Relaxed structures: PtSn2

In PtSn2, every Pt atom was replaced by Ir or Au. Each began in the structure of PtSn2, and the atoms and the lattice relaxed within its symmetry.

PtSn2 (Fm-3m), relaxed in PBEsol (VASP):
{"group": "Fm-3m", "cell": {"a": 6.457}, "sites": [["Pt", "4a", 0, 0, 0], ["Sn", "8c", 0.25, 0.25, 0.25]]}

PtSn2 (Fm-3m), relaxed in WC (Quantum ESPRESSO):
{"group": "Fm-3m", "cell": {"a": 6.48}, "sites": [["Pt", "4a", 0, 0, 0], ["Sn", "8c", 0.25, 0.25, 0.25]]}

IrSn2 (Fm-3m), relaxed in PBEsol (VASP):
{"group": "Fm-3m", "cell": {"a": 6.349}, "sites": [["Ir", "4a", 0, 0, 0], ["Sn", "8c", 0.25, 0.25, 0.25]]}

IrSn2 (Fm-3m), relaxed in rev-vdW-DF2 (CP2K):
{"group": "Fm-3m", "cell": {"a": 6.485}, "sites": [["Ir", "4a", 0, 0, 0], ["Sn", "8c", 0.25, 0.25, 0.25]]}

AuSn2 (Fm-3m), relaxed in WC (Quantum ESPRESSO):
{"group": "Fm-3m", "cell": {"a": 6.697}, "sites": [["Au", "4a", 0, 0, 0], ["Sn", "8c", 0.25, 0.25, 0.25]]}

AuSn2 (Fm-3m), relaxed in rSCAN (GPAW):
{"group": "Fm-3m", "cell": {"a": 6.732}, "sites": [["Au", "4a", 0, 0, 0], ["Sn", "8c", 0.25, 0.25, 0.25]]}

AuSn2 (Fm-3m), relaxed in rev-vdW-DF2 (CP2K):
{"group": "Fm-3m", "cell": {"a": 6.84}, "sites": [["Au", "4a", 0, 0, 0], ["Sn", "8c", 0.25, 0.25, 0.25]]}

AuSn2 (Fm-3m), held on the lattice of PtSn2, relaxed in PBEsol (VASP):
{"group": "Fm-3m", "cell": {"a": 6.457}, "sites": [["Au", "4a", 0, 0, 0], ["Sn", "8c", 0.25, 0.25, 0.25]]}

AuSn2 (Fm-3m), held on the lattice of PtSn2, relaxed in rSCAN (GPAW):
{"group": "Fm-3m", "cell": {"a": 6.484}, "sites": [["Au", "4a", 0, 0, 0], ["Sn", "8c", 0.25, 0.25, 0.25]]}

AuSn2 (Fm-3m), held on the lattice of PtSn2, relaxed in rev-vdW-DF2 (CP2K):
{"group": "Fm-3m", "cell": {"a": 6.598}, "sites": [["Au", "4a", 0, 0, 0], ["Sn", "8c", 0.25, 0.25, 0.25]]}
